Relaxed structures: CsRbPdS2

Films of CsRbPdS2 were cut with (010) or (100) faces. Each has the bulk's composition, and bare surfaces. Indices refer to the conventional cell of the ordered crystal (Imm2). The in-plane lattice was held at the bulk's, and all atoms relaxed.

CsRbPdS2 (Imm2), relaxed in r2SCAN+SOC:
{"group": "Imm2", "cell": {"a": 3.687, "b": 7.492, "c": 10.16}, "sites": [["Cs", "2a", 0, 0, 0.9998], ["Pd", "2b", 0, 0.5, 0.8117], ["Rb", "2a", 0, 0, 0.6197], ["S", "4d", 0, 0.2045, 0.3115]]}

The (010) surface of CsRbPdS2 (Imm2), 11.0 Å film, relaxed in HSE06:
15
Lattice="10.1872 0 0 0 3.6792 0 0 0 23.3109" pbc="T T F"
S 1.756 1.84 6.562
Cs 4.855 1.84 7.74
Pd 1.894 0 8.077
Rb 9.203 1.84 8.157
S 2.05 1.84 9.59
S 7.013 0 10.104
Cs 0.088 0 11.655
Rb 3.907 0 11.655
Pd 7.022 1.84 11.655
S 7.013 0 13.207
S 2.05 1.84 13.721
Pd 1.894 0 15.233
Rb 9.203 1.84 15.154
Cs 4.855 1.84 15.571
S 1.756 1.84 16.749

The (010) surface of CsRbPdS2 (Imm2), 11.0 Å film, relaxed in PBEsol:
15
Lattice="10.028 0 0 0 3.6675 0 0 0 23.3109" pbc="T T F"
S 1.747 1.834 6.655
Cs 4.804 1.834 7.86
Pd 1.872 0 8.159
Rb 9.054 1.834 8.242
S 2.008 1.834 9.649
S 6.887 0 10.129
Cs 0.065 0 11.655
Rb 3.838 0 11.655
Pd 6.904 1.834 11.655
S 6.887 0 13.182
S 2.008 1.834 13.662
Rb 9.054 1.834 15.069
Pd 1.872 0 15.152
Cs 4.804 1.834 15.45
S 1.747 1.834 16.656

The (010) surface of CsRbPdS2 (Imm2), 11.0 Å film, relaxed in r2SCAN:
15
Lattice="10.1649 0 0 0 3.6873 0 0 0 23.3109" pbc="T T F"
S 1.749 1.844 6.548
Cs 4.863 1.844 7.746
Pd 1.891 0 8.074
Rb 9.185 1.844 8.182
S 2.05 1.844 9.599
S 6.985 0 10.094
Cs 0.069 0 11.655
Rb 3.904 0 11.655
Pd 6.997 1.844 11.655
S 6.985 0 13.217
S 2.05 1.844 13.712
Rb 9.185 1.844 15.129
Pd 1.891 0 15.237
Cs 4.863 1.844 15.565
S 1.749 1.844 16.763

The (010) surface of CsRbPdS2 (Imm2), 11.0 Å film, relaxed in r2SCAN+SOC:
15
Lattice="10.1622 0 0 0 3.6866 0 0 0 23.3109" pbc="T T F"
S 1.749 1.843 6.547
Cs 4.862 1.843 7.745
Pd 1.891 0 8.074
Rb 9.182 1.843 8.18
S 2.049 1.843 9.599
S 6.983 0 10.093
Cs 0.069 0 11.655
Rb 3.902 0 11.655
Pd 6.995 1.843 11.655
S 6.983 0 13.218
S 2.049 1.843 13.712
Rb 9.182 1.843 15.13
Pd 1.891 0 15.237
Cs 4.862 1.843 15.566
S 1.749 1.843 16.764

The (100) surface of CsRbPdS2 (Imm2), 11.0 Å film, relaxed in HSE06:
30
Lattice="7.5008 0 0 0 10.1872 0 0 0 22.169" pbc="T T F"
Cs 3.75 5.157 6.022
Rb 3.75 8.995 6.373
S 2.711 1.929 6.463
S 4.79 1.929 6.463
Pd 0 7.041 6.954
Cs 0 0.035 8.097
Rb 0 3.987 8.205
S 1.84 7.048 8.257
S 5.661 7.048 8.257
Pd 3.75 1.874 8.604
Pd 0 6.996 9.927
Cs 3.75 5.014 10.17
Rb 3.75 8.911 10.232
S 2.214 1.843 10.335
S 5.287 1.843 10.335
S 1.537 6.936 11.834
S 5.964 6.936 11.834
Rb 0 3.818 11.937
Cs 0 10.108 11.999
Pd 3.75 1.902 12.242
Pd 0 6.968 13.565
S 1.911 1.955 13.912
S 5.59 1.955 13.912
Rb 3.75 9.081 13.964
Cs 3.75 5.128 14.071
Pd 3.75 1.947 15.215
S 1.04 7.023 15.706
S 6.461 7.023 15.706
Rb 0 3.902 15.796
Cs 0 0.063 16.147

The (100) surface of CsRbPdS2 (Imm2), 11.0 Å film, relaxed in PBEsol:
30
Lattice="7.3122 0 0 0 10.028 0 0 0 22.169" pbc="T T F"
Cs 3.656 5.077 6.043
Rb 3.656 8.871 6.37
S 2.611 1.911 6.473
S 4.701 1.911 6.473
Pd 0 6.942 7.032
Cs 0 0.047 8.135
Rb 0 3.893 8.23
S 1.838 6.935 8.287
S 5.475 6.935 8.287
Pd 3.656 1.849 8.592
Pd 0 6.882 9.932
Cs 3.656 4.906 10.191
Rb 3.656 8.799 10.25
S 2.139 1.803 10.329
S 5.173 1.803 10.329
S 1.517 6.817 11.84
S 5.795 6.817 11.84
Rb 0 3.785 11.919
Cs 0 9.92 11.978
Pd 3.656 1.868 12.237
Pd 0 6.863 13.577
S 1.818 1.921 13.882
S 5.494 1.921 13.882
Rb 3.656 8.907 13.939
Cs 3.656 5.061 14.034
Pd 3.656 1.928 15.137
S 1.045 6.925 15.696
S 6.268 6.925 15.696
Rb 0 3.857 15.799
Cs 0 0.063 16.126

The (100) surface of CsRbPdS2 (Imm2), 11.0 Å film, relaxed in r2SCAN:
30
Lattice="7.4861 0 0 0 10.1649 0 0 0 22.169" pbc="T T F"
Cs 3.743 5.162 5.979
S 2.698 1.938 6.432
S 4.788 1.938 6.432
Rb 3.743 8.992 6.356
Pd 0 7.017 6.999
Cs 0 0.049 8.08
Rb 0 3.944 8.218
S 1.858 7.035 8.249
S 5.628 7.035 8.249
Pd 3.743 1.867 8.578
Pd 0 6.976 9.928
Cs 3.743 4.976 10.179
Rb 3.743 8.911 10.243
S 2.189 1.829 10.305
S 5.297 1.829 10.305
Rb 0 3.829 11.926
S 1.554 6.912 11.864
S 5.932 6.912 11.864
Cs 0 10.058 11.99
Pd 3.743 1.894 12.241
Pd 0 6.949 13.591
S 1.885 1.953 13.92
S 5.601 1.953 13.92
Rb 3.743 9.027 13.95
Cs 3.743 5.132 14.089
Pd 3.743 1.935 15.17
S 1.045 7.02 15.737
S 6.441 7.02 15.737
Rb 0 3.91 15.813
Cs 0 0.079 16.19

The (100) surface of CsRbPdS2 (Imm2), 11.0 Å film, relaxed in r2SCAN+SOC:
30
Lattice="7.4937 0 0 0 10.1622 0 0 0 22.169" pbc="T T F"
Cs 3.747 5.16 5.98
S 2.702 1.937 6.433
S 4.792 1.937 6.433
Rb 3.747 8.99 6.356
Pd 0 7.016 7
Cs 0 0.05 8.08
Rb 0 3.943 8.219
S 1.86 7.033 8.247
S 5.634 7.033 8.247
Pd 3.747 1.867 8.579
Pd 0 6.975 9.929
Cs 3.747 4.976 10.178
Rb 3.747 8.908 10.242
S 2.191 1.829 10.305
S 5.302 1.829 10.305
Rb 0 3.827 11.927
S 1.555 6.91 11.864
S 5.938 6.91 11.864
Cs 0 10.057 11.991
Pd 3.747 1.893 12.24
Pd 0 6.948 13.59
S 1.887 1.952 13.922
S 5.607 1.952 13.922
Rb 3.747 9.024 13.95
Cs 3.747 5.131 14.089
Pd 3.747 1.935 15.169
S 1.045 7.018 15.736
S 6.449 7.018 15.736
Rb 0 3.908 15.813
Cs 0 0.079 16.189
